Relaxed structures: PdPt

Films of PdPt with (110) faces were cut to different thicknesses. Each has the bulk's composition, and bare surfaces. Indices refer to the conventional cell of the ordered crystal (P4/mmm). On the cubic axes of the simpler crystal in which Pt and Pd aren't told apart, (110) is of the type {100}. The in-plane lattice was held at the bulk's, and all atoms relaxed.

The (110) surface of PdPt (P4/mmm), 5.8 Å film, relaxed in r2SCAN (VASP):
6
Lattice="3.9283 0 0 0 3.9225 0 0 0 16.8939" pbc="T T F"
Pd 0 1.961 6.422
Pt 1.964 0 6.612
Pd 0 0 8.447
Pt 1.964 1.961 8.447
Pt 1.964 0 10.282
Pd 0 1.961 10.472

The (110) surface of PdPt (P4/mmm), 5.8 Å film, relaxed in PBEsol (Quantum ESPRESSO):
6
Lattice="3.8892 0 0 0 3.8928 0 0 0 16.8939" pbc="T T F"
Pd 0 1.946 6.446
Pt 1.945 0 6.617
Pd 0 0 8.447
Pt 1.945 1.946 8.447
Pt 1.945 0 10.277
Pd 0 1.946 10.448

The (110) surface of PdPt (P4/mmm), 9.7 Å film, relaxed in r2SCAN (VASP):
10
Lattice="3.9283 0 0 0 3.9225 0 0 0 20.7878" pbc="T T F"
Pd 0 1.961 6.434
Pt 1.964 0 6.583
Pd 0 0 8.436
Pt 1.964 1.961 8.45
Pt 1.964 0 10.394
Pd 0 1.961 10.394
Pt 1.964 1.961 12.338
Pd 0 0 12.352
Pt 1.964 0 14.204
Pd 0 1.961 14.354

The (110) surface of PdPt (P4/mmm), 9.7 Å film, relaxed in PBEsol (Quantum ESPRESSO):
10
Lattice="3.8892 0 0 0 3.8928 0 0 0 20.7878" pbc="T T F"
Pd 0 1.946 6.468
Pt 1.945 0 6.601
Pd 0 0 8.448
Pt 1.945 1.946 8.456
Pt 1.945 0 10.394
Pd 0 1.946 10.394
Pd 0 0 12.339
Pt 1.945 1.946 12.331
Pt 1.945 0 14.186
Pd 0 1.946 14.32

The (110) surface of PdPt (P4/mmm), 13.6 Å film, relaxed in r2SCAN (VASP):
14
Lattice="3.9283 0 0 0 3.9225 0 0 0 24.6818" pbc="T T F"
Pd 0 1.961 6.399
Pt 1.964 0 6.573
Pd 0 0 8.415
Pt 1.964 1.961 8.422
Pt 1.964 0 10.36
Pd 0 1.961 10.389
Pd 0 0 12.341
Pt 1.964 1.961 12.341
Pt 1.964 0 14.321
Pd 0 1.961 14.293
Pd 0 0 16.267
Pt 1.964 1.961 16.26
Pt 1.964 0 18.109
Pd 0 1.961 18.283

The (110) surface of PdPt (P4/mmm), 17.5 Å film, relaxed in r2SCAN (VASP):
18
Lattice="3.9283 0 0 0 3.9225 0 0 0 28.5757" pbc="T T F"
Pd 0 1.961 6.391
Pt 1.964 0 6.554
Pd 0 0 8.4
Pt 1.964 1.961 8.412
Pt 1.964 0 10.351
Pd 0 1.961 10.372
Pd 0 0 12.326
Pt 1.964 1.961 12.319
Pt 1.964 0 14.288
Pd 0 1.961 14.288
Pd 0 0 16.249
Pt 1.964 1.961 16.257
Pt 1.964 0 18.225
Pd 0 1.961 18.204
Pd 0 0 20.176
Pt 1.964 1.961 20.164
Pt 1.964 0 22.021
Pd 0 1.961 22.184

The (110) surface of PdPt (P4/mmm), 17.5 Å film, relaxed in PBEsol (Quantum ESPRESSO):
18
Lattice="3.8892 0 0 0 3.8928 0 0 0 28.5757" pbc="T T F"
Pd 0 1.946 6.453
Pt 1.945 0 6.596
Pd 0 0 8.438
Pt 1.945 1.946 8.445
Pt 1.945 0 10.378
Pd 0 1.946 10.394
Pd 0 0 12.338
Pt 1.945 1.946 12.332
Pt 1.945 0 14.288
Pd 0 1.946 14.288
Pd 0 0 16.237
Pt 1.945 1.946 16.244
Pt 1.945 0 18.198
Pd 0 1.946 18.182
Pd 0 0 20.137
Pt 1.945 1.946 20.131
Pt 1.945 0 21.98
Pd 0 1.946 22.122
